Crystal record: In5AlAs4N2 (Pmm2)

In5AlAs4N2 was built from In5AlP6 (Pmm2; itself made from InP by substitution) by replacing 66.7% of the P by As in an ordered pattern, then replacing P by N.

Method
r2SCAN: meta-GGA DFT (VASP), gave the structure
PBEsol: plane-wave DFT (VASP), relaxed for itself
SevenNet-l3i5: machine-learned potential, relaxed for itself

Computing times, on virtual CPUs of a shared Intel Xeon server
Method | k-points | One run
r2SCAN (VASP) | 7×3×5 | not given
r2SCAN (GPAW) | 7×3×5 | 5.5 min on 8 CPUs
PBEsol (VASP) | 7×3×5 | not given
LAK (VASP) | 7×3×5 | not given
HSE06 (VASP) | 4×2×3 | not given
SevenNet-l3i5 | n/a | under 1 s on 1 CPU
One run is the wall time to compute the 12-atom cell from scratch, at fixed geometry with those k-points, plus any analysis of its bands, orbitals and charges, which differs between methods.

The density of states is a broadened average over interpolated bands, and can be 20% or more from the value at the Fermi level itself.

Structure
The crystal is orthorhombic (Pmm2). Its primitive cell in extended XYZ format, in Å:
12
Lattice="3.9273 0 0 0 12.2035 0 0 0 5.5768" pbc="T T T"
Al 1.964 6.102 2.454
N 0 6.102 1.611
N 1.964 0 4.176
As 1.964 7.967 4.075
As 0 10.172 1.326
As 0 2.031 1.326
As 1.964 4.237 4.075
In 0 0 5.27
In 1.964 1.817 2.986
In 0 4.397 0.194
In 0 7.807 0.194
In 1.964 10.387 2.986

Properties
Formation energy (eV/atom): r2SCAN gives −0.244, PBEsol gives −0.101, SevenNet-l3i5 gives −0.092
Volume per atom (Å³): r2SCAN gives 22.27, PBEsol gives 22.06, SevenNet-l3i5 gives 22.39
Bulk modulus (GPa): SevenNet-l3i5 gives 58
Density of states within 0.4 eV of E_F (states/eV per atom): r2SCAN gives 0.05, PBEsol gives 0.08

It has no band gap in r2SCAN, and the states at the Fermi level are mainly As p.

Stability
At 0 K, SevenNet-l3i5 finds no imaginary vibration in a supercell of 48 atoms.